Crystal record: CrMnB8 (P2/m)

CrMnB8 was modelled from CrFeB8 (P2/m; itself made from CrB4 by substitution) by replacing Fe by Mn.

Method
Structure relaxed by PBEsol in the program VASP. Also run on that structure: LDA (GPAW). Relaxed separately: the machine-learned potential PET-OMat-S.

Computing times, on virtual CPUs of a shared server
Method | k-points | One run
PBEsol (VASP) | 8×12×7 | not given
LDA (GPAW) | 8×12×7 | 4.8 min on 8 CPUs
PET-OMat-S | n/a | under 1 s on 1 CPU
One run is the wall time to compute the 10-atom cell from scratch, at fixed geometry with those k-points, plus any analysis of its bands, orbitals and charges, which differs between methods.

The density of states is a broadened average over interpolated bands, and can be 20% or more from the value at the Fermi level itself. The formation energy's elemental references include antiferromagnetic fcc Mn. The spins were started parallel, and another order may lie lower.

Structure
The crystal is monoclinic (P2/m). Its primitive cell in JSON:
{"lattice_angstrom": [[4.6268, 0.0, 0.0084], [0.0, -2.8724, 0.0], [0.019, 0.0, -5.3917]], "species": ["B", "B", "B", "B", "B", "B", "B", "B", "Cr", "Mn"], "fractional": [[0.6653, 0.5, 0.8689], [0.3347, 0.5, 0.1311], [0.1638, 0.0, 0.6316], [0.8362, 0.0, 0.3684], [0.732, 0.5, 0.1811], [0.268, 0.5, 0.8189], [0.2296, 0.0, 0.3164], [0.7704, 0.0, 0.6836], [0.5, 0.5, 0.5], [0.0, 0.0, 0.0]]}

Properties
Property | PBEsol | PET-OMat-S | LDA
Formation energy (eV/atom) | −0.344 | −0.281 | n/a
Spin moment per atom (μB) | 0.06 | n/a | 0.04
Volume per atom (Å³) | 7.17 | 7.27 | n/a
Bulk modulus (GPa) | n/a | 261 | n/a
Density of states at E_F (states/eV per atom) | 0.21 | n/a | 0.27

It has no band gap in PBEsol, and the states at the Fermi level are mainly Mn d, Cr d and B p.

Stability
At 0 K, PET-OMat-S finds no imaginary vibration in a supercell of 80 atoms.